Relaxed structures: Sn2GeSiO8

One point defect at a time was put into Sn2GeSiO8: O vacancy (site 2 of 8); Sn-on-Ge antisite. The perfect cell has 48 atoms. Its lattice was held, and the atoms relaxed.

A neutral O vacancy (site 2 of 8) in Sn2GeSiO8 (Pm), 48-atom cell, relaxed in PBEsol (VASP):
47
Lattice="-4.503 6.0302 -0.0001 -4.503 -6.0302 -0.0001 4.4287 0 9.1685" pbc="T T T"
O -5.159 1.508 0.576
O -5.304 -4.523 0.65
O -5.303 -1.531 0.761
O -0.8 -1.484 0.761
O -3.25 0.01 1.092
O -3.25 3.005 1.092
O -3.275 -3.027 1.168
O -7.778 0.012 1.168
Sn -6.755 1.508 2.092
Sn -2.301 1.508 2.12
Sn -2.333 -1.504 2.163
Sn -2.333 4.519 2.163
O -1.364 -3.018 3.064
O -5.866 0.003 3.064
O -1.377 0.01 3.075
O -1.377 3.005 3.075
O -3.611 -4.523 3.696
O -3.658 -1.46 3.708
O -3.641 1.508 3.719
O -3.658 4.475 3.708
Sn -0.089 -3.043 4.745
Sn -4.592 0.027 4.745
Sn -0.025 -0.006 4.672
Sn -0.025 3.021 4.672
O -1.042 -1.489 5.591
O -1.042 4.504 5.591
O -1.081 -4.523 5.677
O -0.969 1.508 5.652
O -3.143 -2.922 6.169
O 1.36 -0.093 6.169
O -3.089 0.018 6.207
O -3.089 2.997 6.207
Ge -2.282 -1.516 7.015
Ge 2.221 -1.499 7.015
Ge -2.264 1.508 7.022
Ge 1.991 1.508 7.238
O -1.315 -2.923 7.863
O 3.188 -0.092 7.864
O -1.302 -0.004 7.872
O -1.302 3.019 7.872
O 0.796 -1.551 8.324
O -3.707 -1.464 8.323
O -3.688 1.508 8.289
Si -0.058 -3.05 9.041
Si -4.561 0.035 9.041
Si -0.14 -0.184 9.148
Si -0.14 3.199 9.148

A neutral Sn-on-Ge antisite in Sn2GeSiO8 (Pm), 48-atom cell, relaxed in PBEsol (VASP):
48
Lattice="-4.503 6.0302 -0.0001 -4.503 -6.0302 -0.0001 4.4287 0 9.1685" pbc="T T T"
O -5.32 -4.523 0.63
O -5.29 -1.469 0.712
O -5.35 1.508 0.742
O -5.29 4.484 0.712
O -3.318 -3.025 1.208
O -7.821 0.01 1.208
O -3.288 0.004 1.181
O -3.288 3.011 1.181
Sn -6.798 -1.505 2.114
Sn -2.295 -1.51 2.114
Sn -2.27 1.508 2.098
Sn -6.822 1.508 2.17
O -1.382 -3.008 3.095
O -5.885 -0.007 3.095
O -1.362 -0.001 3.07
O -1.362 3.016 3.07
O -3.617 -1.518 3.696
O -3.582 1.508 3.691
O -3.617 4.533 3.696
O -3.614 -4.523 3.775
Sn -0.012 -3.008 4.648
Sn -4.515 -0.007 4.648
Sn -0.072 -0.014 4.685
Sn -0.072 3.029 4.685
O -0.963 -4.523 5.537
O -1.02 -1.523 5.616
O -1.02 4.538 5.616
O -0.983 1.508 5.666
O -3.15 -2.896 6.168
O 1.352 -0.119 6.168
O -3.096 0.021 6.17
O -3.096 2.994 6.17
Ge 2.205 -1.554 7.03
Ge -2.298 -1.461 7.03
Ge -2.293 1.508 7.037
Sn 2.22 1.508 7.058
O -1.32 -2.903 7.886
O 3.183 -0.112 7.886
O -1.371 0.011 7.88
O -1.371 3.005 7.88
O -3.693 -1.492 8.319
O 0.81 -1.523 8.319
O -3.718 1.508 8.277
O 0.681 1.508 8.359
Si -0.043 -2.983 9.07
Si -4.546 -0.032 9.07
Si -0.115 0.014 9.122
Si -0.115 3.001 9.122
